TaPBr (P-6m2)

The starting structure is that of MoS2 (P6_3/mmc), with S replaced by equal parts of P and Br and Mo replaced by Ta in one ordered arrangement.

PBE+D3(BJ): plane-wave DFT (VASP), gave the structure

Computing times, on virtual CPUs of a shared server
Method | k-points | One run
PBE+D3(BJ) (VASP) | 13×13×3 | not given
r2SCAN (GPAW) | 13×13×3 | 3.8 min on 2 CPUs
One run is the wall time to compute the 6-atom cell from scratch, at fixed geometry with those k-points, plus any analysis of its bands, orbitals and charges, which differs between methods.

A machine-learned potential finds that this structure, once disturbed, distorts and gains at least 41 meV per atom. The density of states is a broadened average over interpolated bands, and can be 20% or more from the value at the Fermi level itself. The orbitals' densities at the program's own Fermi level add up to more than the PBE+D3(BJ) density of states. Two such values in three are over 10% too low, and some by half. The formation energy's elemental references include the Br2 molecule and orthorhombic P.

The crystal is hexagonal (P-6m2). Its primitive cell in POSCAR format:
TaPBr
1.0
3.2506 0 0
-1.6253 2.8151 0
0 0 12.5914
P Br Ta
2 2 2
Direct
0.3333 0.6667 0.1328
0.3333 0.6667 0.8672
0.6667 0.3333 0.3507
0.6667 0.3333 0.6493
0.6667 0.3333 0
0.3333 0.6667 0.5

Property | PBE+D3(BJ)
Formation energy (eV/atom) | −0.328
Volume per atom (Å³) | 19.20
Density of states at E_F (states/eV per atom) | 0.30

It has no band gap in PBE+D3(BJ), and the states at the Fermi level are mainly Ta d and P p. Local-orbital LDA in the program SIESTA disagrees on the formation energy, giving −0.497 eV/atom.

At 0 K, local-orbital LDA in the program SIESTA finds no imaginary vibration at the zone centre.